Relaxed structures: W3GeSi5

One point defect at a time was put into W3GeSi5: Si vacancy (site 1 of 5); Si vacancy (site 2 of 5); C interstitial. The perfect cell has 27 atoms. Its lattice was held, and the atoms relaxed.

W3GeSi5 (Cm), relaxed in PBE (Quantum ESPRESSO):
{"group": "Cm", "cell": {"a": 8.57, "b": 3.251, "c": 9.753, "beta": 112.27}, "sites": [["Ge", "2a", 0.1666, 0.5, 0.5561], ["Si", "2a", 0.1643, 0.5, 0.2201], ["Si", "2a", 0.1649, 0.5, 0.8889], ["Si", "2a", 0.3339, 0, 0.1109], ["Si", "2a", 0.3357, 0, 0.4411], ["Si", "2a", 0.3374, 0, 0.7835], ["W", "2a", 0.0002, 0, 0.67], ["W", "2a", 0.4971, 0.5, 0.3289], ["W", "2a", 0.5, 0.5, 0.0005]]}

A neutral Si vacancy (site 1 of 5) in W3GeSi5 (Cm), 27-atom cell, relaxed in PBE (Quantum ESPRESSO):
26
Lattice="4.2848 -4.8762 0.0083 -4.2848 -4.8762 -0.0083 3.7138 0 -9.018" pbc="T T T"
W 3.682 -6.534 -9.001
W -0.504 -4.876 -9.003
W 3.682 -3.219 -9.001
Si 6.167 -6.444 -8.099
Si 6.167 -3.308 -8.099
Si 1.876 -4.876 -8.039
Si 4.317 -8.111 -7.058
Si 4.331 -4.876 -7.13
Si 4.317 -1.641 -7.058
W 2.487 -6.504 -6.049
W 6.767 -4.876 -6.035
W 2.487 -3.248 -6.049
Ge 4.914 -6.497 -5.003
Ge 0.636 -4.876 -5.016
Ge 4.914 -3.255 -5.003
Si -1.219 -6.499 -3.948
Si 3.021 -4.876 -3.908
Si -1.219 -3.253 -3.948
W 1.227 -6.542 -3.009
W -3.016 -4.876 -2.976
W 1.227 -3.211 -3.009
Si 3.633 -6.427 -1.928
Si -0.476 -4.876 -1.937
Si 3.633 -3.325 -1.928
Si 1.839 -8.071 -1.008
Si 1.839 -1.682 -1.008

A neutral Si vacancy (site 2 of 5) in W3GeSi5 (Cm), 27-atom cell, relaxed in PBE (Quantum ESPRESSO):
26
Lattice="4.2848 -4.8762 0.0083 -4.2848 -4.8762 -0.0083 3.7138 0 -9.018" pbc="T T T"
W 3.73 -6.54 -8.984
W 3.73 -3.212 -8.984
Si 1.912 -4.876 -8.075
Si 6.153 -6.5 -8.042
Si 6.153 -3.252 -8.042
Si 4.316 -8.131 -7.07
Si 4.31 -4.876 -7.069
Si 4.316 -1.621 -7.07
W 2.487 -6.499 -6.047
W 6.776 -4.876 -6.049
W 2.487 -3.253 -6.047
Ge 0.631 -8.111 -5.022
Ge 0.616 -4.876 -4.958
Ge 0.631 -1.642 -5.022
Si 3.06 -4.876 -3.957
Si -1.232 -6.427 -3.866
Si -1.232 -3.325 -3.866
W 1.279 -6.534 -2.994
W 5.456 -4.876 -2.982
W 1.279 -3.219 -2.994
Si -0.595 -8.071 -1.978
Si -0.595 -1.681 -1.978
Si -2.39 -6.429 -1.054
Si 1.72 -4.876 -1.051
Si -2.39 -3.323 -1.054
W 4.261 -4.876 0.002

A neutral C interstitial in W3GeSi5 (Cm), 27-atom cell, relaxed in PBE (Quantum ESPRESSO):
28
Lattice="4.2848 -4.8762 0.0083 -4.2848 -4.8762 -0.0083 3.7138 0 -9.018" pbc="T T T"
W 3.726 -6.549 -9.009
W 3.744 -3.309 -9.005
W 3.726 -0.069 -9.009
Si 1.893 -4.963 -8.055
Si 1.893 -1.655 -8.055
Si 6.188 -3.309 -8.015
Si 4.347 -4.958 -7.058
Si 0.055 -3.309 -7.073
Si 4.347 -1.66 -7.058
W 2.523 -3.309 -6.258
W 2.531 -6.539 -6.048
W 2.531 -0.079 -6.048
Ge 0.723 -8.185 -5.048
Ge 0.669 -4.908 -5.029
Ge 0.669 -1.71 -5.029
C 2.599 -3.309 -4.233
Si -1.158 -6.42 -3.942
Si 3.127 -5.073 -3.934
Si -1.221 -3.309 -3.947
W 1.231 -6.551 -2.948
W 1.231 -0.067 -2.948
W 1.1 -3.309 -2.813
Si -0.574 -8.185 -1.896
Si -0.625 -4.946 -1.932
Si -0.625 -1.672 -1.932
Si 1.846 -4.939 -0.975
Si -2.442 -3.309 -1.001
Si 1.846 -1.678 -0.975
